Relaxed structures: PbSe2

Superlattices of PbSe2 and PbS2 were built with (001) interfaces. Each has n planes of Se and then n of S, and n was varied. Each stands free: its atoms and lattice relaxed, so the two kinds of layer share one in-plane lattice. The two pure crystals are given unstrained, in the same structure.

PbSe2 (I4/mcm), relaxed in r2SCAN:
{"group": "I4/mcm", "cell": {"a": 6.478, "c": 7.799}, "sites": [["Pb", "4a", 0, 0, 0.25], ["Se", "8h", 0.1297, 0.3703, 0]]}

PbSeS (P4/mbm), 1 + 1 superlattice, relaxed in r2SCAN:
{"group": "P4/mbm", "cell": {"a": 6.323, "c": 7.67}, "sites": [["Pb", "4e", 0, 0, 0.2398], ["S", "4g", 0.1165, 0.6165, 0], ["Se", "4h", 0.1327, 0.3673, 0.5]]}

PbSeS (P4/mbm), 1 + 1 superlattice, relaxed in PBEsol:
{"group": "P4/mbm", "cell": {"a": 6.23, "c": 7.589}, "sites": [["Pb", "4e", 0, 0, 0.2383], ["S", "4g", 0.1183, 0.6183, 0], ["Se", "4h", 0.1356, 0.3644, 0.5]]}

PbSeS (P4/nbm), 2 + 2 superlattice, relaxed in r2SCAN:
{"group": "P4/nbm", "origin": 2, "cell": {"a": 6.321, "c": 15.355}, "sites": [["Pb", "2a", 0.25, 0.25, 0], ["Pb", "2b", 0.25, 0.25, 0.5], ["Pb", "4g", 0.25, 0.25, 0.26], ["S", "8m", 0.1334, 0.6334, 0.3799], ["Se", "8m", 0.1173, 0.6173, 0.8699]]}

PbSeS (P4/nbm), 2 + 2 superlattice, relaxed in PBEsol:
{"group": "P4/nbm", "origin": 2, "cell": {"a": 6.228, "c": 15.198}, "sites": [["Pb", "2a", 0.25, 0.25, 0], ["Pb", "2b", 0.25, 0.25, 0.5], ["Pb", "4g", 0.25, 0.25, 0.2616], ["S", "8m", 0.1316, 0.6316, 0.3804], ["Se", "8m", 0.1144, 0.6144, 0.8694]]}

PbS2 (I4/mcm), relaxed in r2SCAN:
{"group": "I4/mcm", "cell": {"a": 6.154, "c": 7.549}, "sites": [["Pb", "4a", 0, 0, 0.25], ["S", "8h", 0.1194, 0.3806, 0]]}
